Relaxed structures: CaMg

Films of CaMg with (11-20) faces were cut to different thicknesses. Each has the bulk's composition, and bare surfaces. Indices refer to the conventional cell of the ordered crystal (R-3m). On the cubic axes of the simpler crystal in which Mg and Ca aren't told apart, (11-20) is of the type {110}. The in-plane lattice was held at the bulk's, and all atoms relaxed.

CaMg (R-3m), relaxed in PBE (VASP):
{"group": "R-3m", "cell": {"a": 3.704, "c": 16.62}, "sites": [["Ca", "3a", 0, 0, 0], ["Mg", "3b", 0, 0, 0.5]]}

CaMg (R-3m), relaxed in AM05 (SIESTA):
{"group": "R-3m", "cell": {"a": 3.651, "c": 16.59}, "sites": [["Ca", "3a", 0, 0, 0], ["Mg", "3b", 0, 0, 0.5]]}

The (11-20) surface of CaMg (R-3m), 3.7 Å film, relaxed in PBE (VASP):
4
Lattice="5.9384 0.0109 0 -2.3208 5.9803 0 0 0 14.8561" pbc="T T F"
Ca -1.16 2.99 6.333
Mg 2.969 0.005 6.92
Mg 1.809 2.996 7.936
Ca 0 0 8.523

The (11-20) surface of CaMg (R-3m), 3.7 Å film, relaxed in AM05 (SIESTA):
4
Lattice="5.9176 0.0353 0 -2.288 5.8958 0 0 0 14.8561" pbc="T T F"
Ca -1.144 2.948 6.385
Mg 2.959 0.018 6.834
Mg 1.815 2.966 8.022
Ca 0 0 8.471

The (11-20) surface of CaMg (R-3m), 7.4 Å film, relaxed in PBE (VASP):
8
Lattice="5.9384 0.0109 0 -2.3208 5.9803 0 0 0 18.5682" pbc="T T F"
Ca -1.16 2.99 6.39
Mg 2.969 0.005 7.066
Mg 1.809 2.996 8.24
Ca 0 0 8.494
Ca -1.16 2.99 10.074
Mg 2.969 0.005 10.328
Mg 1.809 2.996 11.502
Ca 0 0 12.178

The (11-20) surface of CaMg (R-3m), 7.4 Å film, relaxed in AM05 (SIESTA):
8
Lattice="5.9176 0.0353 0 -2.288 5.8958 0 0 0 18.5682" pbc="T T F"
Ca -1.144 2.948 6.459
Mg 2.959 0.018 7.051
Mg 1.815 2.966 8.263
Ca 0 0 8.496
Ca -1.144 2.948 10.072
Mg 2.959 0.018 10.306
Mg 1.815 2.966 11.517
Ca 0 0 12.109

The (11-20) surface of CaMg (R-3m), 11.1 Å film, relaxed in PBE (VASP):
12
Lattice="5.9384 0.0109 0 -2.3208 5.9803 0 0 0 22.2804" pbc="T T F"
Ca -1.16 2.99 6.423
Mg 2.969 0.005 7.103
Mg 1.809 2.996 8.409
Ca 0 0 8.462
Ca -1.16 2.99 10.112
Mg 2.969 0.005 10.405
Mg 1.809 2.996 11.875
Ca 0 0 12.168
Ca -1.16 2.99 13.819
Mg 2.969 0.005 13.872
Mg 1.809 2.996 15.178
Ca 0 0 15.857

The (11-20) surface of CaMg (R-3m), 11.1 Å film, relaxed in AM05 (SIESTA):
12
Lattice="5.9176 0.0353 0 -2.288 5.8958 0 0 0 22.2804" pbc="T T F"
Ca -1.144 2.948 6.519
Mg 2.959 0.018 7.066
Ca 0 0 8.471
Mg 1.815 2.966 8.46
Ca -1.144 2.948 10.142
Mg 2.959 0.018 10.379
Mg 1.815 2.966 11.902
Ca 0 0 12.138
Mg 2.959 0.018 13.82
Ca -1.144 2.948 13.81
Mg 1.815 2.966 15.214
Ca 0 0 15.762

The (11-20) surface of CaMg (R-3m), 14.8 Å film, relaxed in PBE (VASP):
16
Lattice="5.9384 0.0109 0 -2.3208 5.9803 0 0 0 25.9926" pbc="T T F"
Ca -1.16 2.99 6.461
Mg 2.969 0.005 7.139
Mg 1.809 2.996 8.438
Ca 0 0 8.465
Ca -1.16 2.99 10.15
Mg 2.969 0.005 10.455
Mg 1.809 2.996 12.037
Ca 0 0 12.154
Ca -1.16 2.99 13.838
Mg 2.969 0.005 13.955
Mg 1.809 2.996 15.537
Ca 0 0 15.843
Ca -1.16 2.99 17.527
Mg 2.969 0.005 17.555
Mg 1.809 2.996 18.854
Ca 0 0 19.531

The (11-20) surface of CaMg (R-3m), 14.8 Å film, relaxed in AM05 (SIESTA):
16
Lattice="5.9176 0.0353 0 -2.288 5.8958 0 0 0 25.9926" pbc="T T F"
Ca -1.144 2.948 6.588
Mg 2.959 0.018 7.131
Ca 0 0 8.497
Mg 1.815 2.966 8.543
Ca -1.144 2.948 10.206
Mg 2.959 0.018 10.445
Ca 0 0 12.139
Mg 1.815 2.966 12.087
Mg 2.959 0.018 13.906
Ca -1.144 2.948 13.853
Mg 1.815 2.966 15.547
Ca 0 0 15.787
Mg 2.959 0.018 17.45
Ca -1.144 2.948 17.496
Mg 1.815 2.966 18.862
Ca 0 0 19.405
